Relaxed structures: Sn4S3Se3Te2

In Sn4S3Se3Te2, every Sn atom was replaced by Ti, Ge or Hf. Each began in the structure of Sn4S3Se3Te2, and the atoms and the lattice relaxed within its symmetry.

Sn4S3Se3Te2 (P3m1), relaxed in rVV10:
{"group": "P3m1", "cell": {"a": 3.921, "c": 24.314}, "sites": [["S", "1b", "1/3", "2/3", 0.63], ["S", "1c", "2/3", "1/3", 0.3925], ["S", "1c", "2/3", "1/3", 0.8679], ["Se", "1a", 0, 0, 0.5042], ["Se", "1a", 0, 0, 0.742], ["Se", "1a", 0, 0, 0.9787], ["Sn", "1b", "1/3", "2/3", 0.3332], ["Sn", "1b", "1/3", "2/3", 0.8079], ["Sn", "1c", "2/3", "1/3", 0.0448], ["Sn", "1c", "2/3", "1/3", 0.5705], ["Te", "1a", 0, 0, 0.2524], ["Te", "1b", "1/3", "2/3", 0.1259]]}

Sn4S3Se3Te2 (P3m1), relaxed in r2SCAN+rVV10:
{"group": "P3m1", "cell": {"a": 3.83, "c": 24.892}, "sites": [["S", "1b", "1/3", "2/3", 0.6266], ["S", "1c", "2/3", "1/3", 0.3882], ["S", "1c", "2/3", "1/3", 0.8655], ["Se", "1a", 0, 0, 0.5067], ["Se", "1a", 0, 0, 0.7455], ["Se", "1a", 0, 0, 0.9835], ["Sn", "1b", "1/3", "2/3", 0.3312], ["Sn", "1b", "1/3", "2/3", 0.8083], ["Sn", "1c", "2/3", "1/3", 0.0466], ["Sn", "1c", "2/3", "1/3", 0.5696], ["Te", "1a", 0, 0, 0.2562], ["Te", "1b", "1/3", "2/3", 0.1222]]}

Ti4S3Se3Te2 (P3m1), relaxed in r2SCAN+rVV10:
{"group": "P3m1", "cell": {"a": 3.545, "c": 25.051}, "sites": [["S", "1b", "1/3", "2/3", 0.6237], ["S", "1c", "2/3", "1/3", 0.3858], ["S", "1c", "2/3", "1/3", 0.8612], ["Se", "1a", 0, 0, 0.5092], ["Se", "1a", 0, 0, 0.7467], ["Se", "1a", 0, 0, 0.9845], ["Te", "1a", 0, 0, 0.2614], ["Te", "1b", "1/3", "2/3", 0.1172], ["Ti", "1b", "1/3", "2/3", 0.3367], ["Ti", "1b", "1/3", "2/3", 0.8091], ["Ti", "1c", "2/3", "1/3", 0.0426], ["Ti", "1c", "2/3", "1/3", 0.5718]]}

Ge4S3Se3Te2 (P3m1), relaxed in r2SCAN+rVV10:
{"group": "P3m1", "cell": {"a": 3.521, "c": 25.661}, "sites": [["Ge", "1b", "1/3", "2/3", 0.3416], ["Ge", "1b", "1/3", "2/3", 0.8058], ["Ge", "1c", "2/3", "1/3", 0.0349], ["Ge", "1c", "2/3", "1/3", 0.5735], ["S", "1b", "1/3", "2/3", 0.6266], ["S", "1c", "2/3", "1/3", 0.3924], ["S", "1c", "2/3", "1/3", 0.8592], ["Se", "1a", 0, 0, 0.515], ["Se", "1a", 0, 0, 0.7476], ["Se", "1a", 0, 0, 0.9783], ["Te", "1a", 0, 0, 0.2543], ["Te", "1b", "1/3", "2/3", 0.1208]]}

Ge4S3Se3Te2 (P3m1), held on the lattice of Sn4S3Se3Te2, relaxed in rVV10:
{"group": "P3m1", "cell": {"a": 3.921, "c": 24.315}, "sites": [["Ge", "1b", "1/3", "2/3", 0.3499], ["Ge", "1b", "1/3", "2/3", 0.8005], ["Ge", "1c", "2/3", "1/3", 0.0239], ["Ge", "1c", "2/3", "1/3", 0.5817], ["S", "1b", "1/3", "2/3", 0.6373], ["S", "1c", "2/3", "1/3", 0.4032], ["S", "1c", "2/3", "1/3", 0.856], ["Se", "1a", 0, 0, 0.5213], ["Se", "1a", 0, 0, 0.7393], ["Se", "1a", 0, 0, 0.9637], ["Te", "1a", 0, 0, 0.2688], ["Te", "1b", "1/3", "2/3", 0.1044]]}

Ge4S3Se3Te2 (P3m1), held on the lattice of Sn4S3Se3Te2, relaxed in r2SCAN+rVV10:
{"group": "P3m1", "cell": {"a": 3.829, "c": 24.894}, "sites": [["Ge", "1b", "1/3", "2/3", 0.3382], ["Ge", "1b", "1/3", "2/3", 0.8028], ["Ge", "1c", "2/3", "1/3", 0.0414], ["Ge", "1c", "2/3", "1/3", 0.5724], ["S", "1b", "1/3", "2/3", 0.6244], ["S", "1c", "2/3", "1/3", 0.3902], ["S", "1c", "2/3", "1/3", 0.8549], ["Se", "1a", 0, 0, 0.5154], ["Se", "1a", 0, 0, 0.746], ["Se", "1a", 0, 0, 0.984], ["Te", "1a", 0, 0, 0.2675], ["Te", "1b", "1/3", "2/3", 0.113]]}
